Relaxed structures: U2W

One point defect at a time was put into U2W: U-on-W antisite; U vacancy. The perfect cell has 27 atoms. In each cell the atoms and the lattice relaxed.

A neutral U-on-W antisite in U2W (I4/mmm), 27-atom cell, relaxed in r2SCAN:
{"group": "I4/mmm", "cell": {"a": 10.27, "c": 9.722}, "sites": [["U", "2a", 0, 0, 0], ["U", "4e", 0, 0, 0.3109], ["U", "16m", 0.1631, 0.1631, 0.1734], ["U", "16n", 0, 0.3328, 0.3181], ["W", "8h", 0.1679, 0.1679, 0.5], ["W", "8i", 0, 0.3387, 0]]}

A neutral U-on-W antisite in U2W (I4/mmm), 27-atom cell, relaxed in PBEsol:
{"group": "I4/mmm", "cell": {"a": 10.178, "c": 9.664}, "sites": [["U", "2a", 0, 0, 0], ["U", "4e", 0, 0, 0.311], ["U", "16m", 0.1635, 0.1635, 0.1734], ["U", "16n", 0, 0.3329, 0.3182], ["W", "8h", 0.1676, 0.1676, 0.5], ["W", "8i", 0, 0.339, 0]]}

A neutral U vacancy in U2W (I4/mmm), 27-atom cell, relaxed in r2SCAN:
{"group": "I4mm", "cell": {"a": 10.154, "c": 9.698}, "sites": [["U", "2a", 0, 0, 0.6619], ["U", "8c", 0.1624, 0.1624, 0.1474], ["U", "8c", 0.1673, 0.1673, 0.5169], ["U", "8d", 0, 0.3271, 0.0115], ["U", "8d", 0, 0.3326, 0.6565], ["W", "2a", 0, 0, 0.3341], ["W", "8c", 0.1684, 0.1684, 0.8311], ["W", "8d", 0, 0.3317, 0.3341]]}

A neutral U vacancy in U2W (I4/mmm), 27-atom cell, relaxed in PBEsol:
{"group": "I4mm", "cell": {"a": 10.071, "c": 9.631}, "sites": [["U", "2a", 0, 0, 0.659], ["U", "8c", 0.162, 0.162, 0.1476], ["U", "8c", 0.1676, 0.1676, 0.5168], ["U", "8d", 0, 0.3283, 0.0116], ["U", "8d", 0, 0.3326, 0.6567], ["W", "2a", 0, 0, 0.3336], ["W", "8c", 0.1675, 0.1675, 0.8314], ["W", "8d", 0, 0.3316, 0.3341]]}
